Relaxed structures: LaYGa2

Films of LaYGa2 with (110) faces were cut to different thicknesses. Each has the bulk's composition, and bare surfaces. Indices refer to the conventional cell of the ordered crystal (P4/mmm). The in-plane lattice was held at the bulk's, and all atoms relaxed.

The (110) surface of LaYGa2 (P4/mmm), 5.1 Å film, relaxed in r2SCAN:
8
Lattice="7.3417 0 0 0 5.1868 0 0 0 15.557" pbc="T T F"
La 0 2.593 6.126
Y 3.671 2.593 6.416
Ga 1.856 0 6.716
Ga 5.486 0 6.716
Ga 1.856 2.593 8.842
Ga 5.486 2.593 8.842
Y 3.671 0 9.141
La 0 0 9.431

The (110) surface of LaYGa2 (P4/mmm), 5.1 Å film, relaxed in PBEsol:
8
Lattice="7.2669 0 0 0 5.1056 0 0 0 15.557" pbc="T T F"
La 0 2.553 6.138
Y 3.633 2.553 6.412
Ga 1.819 0 6.756
Ga 5.448 0 6.756
Ga 1.819 2.553 8.801
Ga 5.448 2.553 8.801
Y 3.633 0 9.145
La 0 0 9.419

The (110) surface of LaYGa2 (P4/mmm), 10.2 Å film, relaxed in r2SCAN:
16
Lattice="7.3417 0 0 0 5.1868 0 0 0 20.6711" pbc="T T F"
La 0 2.593 6.306
Y 3.671 2.593 6.319
Ga 2.069 0 6.587
Ga 5.273 0 6.587
Ga 2 2.593 8.847
Ga 5.342 2.593 8.847
La 0 0 9.184
Y 3.671 0 9.208
La 0 2.593 11.487
Y 3.671 2.593 11.463
Ga 2 0 11.824
Ga 5.342 0 11.824
Ga 2.069 2.593 14.084
Ga 5.273 2.593 14.084
La 0 0 14.366
Y 3.671 0 14.352

The (110) surface of LaYGa2 (P4/mmm), 10.2 Å film, relaxed in PBEsol:
16
Lattice="7.2669 0 0 0 5.1056 0 0 0 20.6711" pbc="T T F"
Y 3.633 2.553 6.329
La 0 2.553 6.381
Ga 2.028 0 6.679
Ga 5.239 0 6.679
Ga 1.983 2.553 8.835
Ga 5.284 2.553 8.835
La 0 0 9.242
Y 3.633 0 9.244
La 0 2.553 11.429
Y 3.633 2.553 11.427
Ga 1.983 0 11.836
Ga 5.284 0 11.836
Ga 2.028 2.553 13.992
Ga 5.239 2.553 13.992
La 0 0 14.291
Y 3.633 0 14.343

The (110) surface of LaYGa2 (P4/mmm), 15.3 Å film, relaxed in r2SCAN:
24
Lattice="7.3417 0 0 0 5.1868 0 0 0 25.7852" pbc="T T F"
La 0 2.593 6.259
Y 3.671 2.593 6.363
Ga 2.079 0 6.47
Ga 5.263 0 6.47
Ga 1.977 2.593 8.892
Ga 5.365 2.593 8.892
La 0 0 9.098
Y 3.671 0 9.107
Y 3.671 2.593 11.499
La 0 2.593 11.551
Ga 2.024 0 11.703
Ga 5.317 0 11.703
Ga 2.024 2.593 14.082
Ga 5.317 2.593 14.082
La 0 0 14.235
Y 3.671 0 14.286
La 0 2.593 16.687
Y 3.671 2.593 16.678
Ga 1.977 0 16.893
Ga 5.365 0 16.893
Ga 2.079 2.593 19.315
Ga 5.263 2.593 19.315
Y 3.671 0 19.422
La 0 0 19.526

The (110) surface of LaYGa2 (P4/mmm), 15.3 Å film, relaxed in PBEsol:
24
Lattice="7.2669 0 0 0 5.1056 0 0 0 25.7852" pbc="T T F"
La 0 2.553 6.363
Y 3.633 2.553 6.403
Ga 2.02 0 6.615
Ga 5.247 0 6.615
Ga 1.955 2.553 8.908
Ga 5.312 2.553 8.908
La 0 0 9.193
Y 3.633 0 9.178
La 0 2.553 11.54
Y 3.633 2.553 11.488
Ga 1.997 0 11.754
Ga 5.27 0 11.754
Ga 1.997 2.553 14.032
Ga 5.27 2.553 14.032
La 0 0 14.245
Y 3.633 0 14.297
La 0 2.553 16.592
Y 3.633 2.553 16.608
Ga 1.955 0 16.878
Ga 5.312 0 16.878
Ga 2.02 2.553 19.17
Ga 5.247 2.553 19.17
La 0 0 19.422
Y 3.633 0 19.382

The (110) surface of LaYGa2 (P4/mmm), 20.5 Å film, relaxed in r2SCAN:
32
Lattice="7.3417 0 0 0 5.1868 0 0 0 30.8993" pbc="T T F"
La 0 2.593 6.208
Y 3.671 2.593 6.345
Ga 2.091 0 6.427
Ga 5.251 0 6.427
Ga 1.967 2.593 8.87
Ga 5.375 2.593 8.87
La 0 0 9.037
Y 3.671 0 9.073
Y 3.671 2.593 11.488
Ga 2.005 0 11.643
Ga 5.337 0 11.643
La 0 2.593 11.555
Ga 2.027 2.593 14.1
Ga 5.315 2.593 14.1
La 0 0 14.213
Y 3.671 0 14.194
La 0 2.593 16.686
Y 3.671 2.593 16.705
Ga 2.027 0 16.799
Ga 5.315 0 16.799
La 0 0 19.344
Ga 2.005 2.593 19.256
Ga 5.337 2.593 19.256
Y 3.671 0 19.412
Y 3.671 2.593 21.826
La 0 2.593 21.862
Ga 1.967 0 22.029
Ga 5.375 0 22.029
Ga 2.091 2.593 24.473
Ga 5.251 2.593 24.473
Y 3.671 0 24.555
La 0 0 24.691

The (110) surface of LaYGa2 (P4/mmm), 20.5 Å film, relaxed in PBEsol:
32
Lattice="7.2669 0 0 0 5.1056 0 0 0 30.8993" pbc="T T F"
La 0 2.553 6.365
Y 3.633 2.553 6.42
Ga 2.035 0 6.616
Ga 5.232 0 6.616
Ga 1.953 2.553 8.925
Ga 5.314 2.553 8.925
La 0 0 9.172
Y 3.633 0 9.187
Y 3.633 2.553 11.526
La 0 2.553 11.567
Ga 1.98 0 11.729
Ga 5.287 0 11.729
Ga 1.988 2.553 14.086
Ga 5.279 2.553 14.086
La 0 0 14.243
Y 3.633 0 14.24
La 0 2.553 16.657
Y 3.633 2.553 16.659
Ga 1.988 0 16.813
Ga 5.279 0 16.813
Ga 1.98 2.553 19.171
Ga 5.287 2.553 19.171
La 0 0 19.332
Y 3.633 0 19.373
La 0 2.553 21.728
Y 3.633 2.553 21.712
Ga 1.953 0 21.974
Ga 5.314 0 21.974
Ga 2.035 2.553 24.283
Ga 5.232 2.553 24.283
La 0 0 24.534
Y 3.633 0 24.479
